Relaxed structures: RbLuF4

In RbLuF4, every Rb atom was replaced by K or Cs. Each began in the structure of RbLuF4, and the atoms and the lattice relaxed within its symmetry.

CsLuF4 (R-3m), held on the lattice of RbLuF4, relaxed in PBEsol (VASP) (doubtful):
{"group": "R-3m", "cell": {"a": 3.893, "c": 21.738}, "sites": [["Cs", "3b", 0, 0, 0.5], ["F", "6c", 0, 0, 0.0938], ["F", "6c", 0, 0, 0.3521], ["Lu", "3a", 0, 0, 0]]}
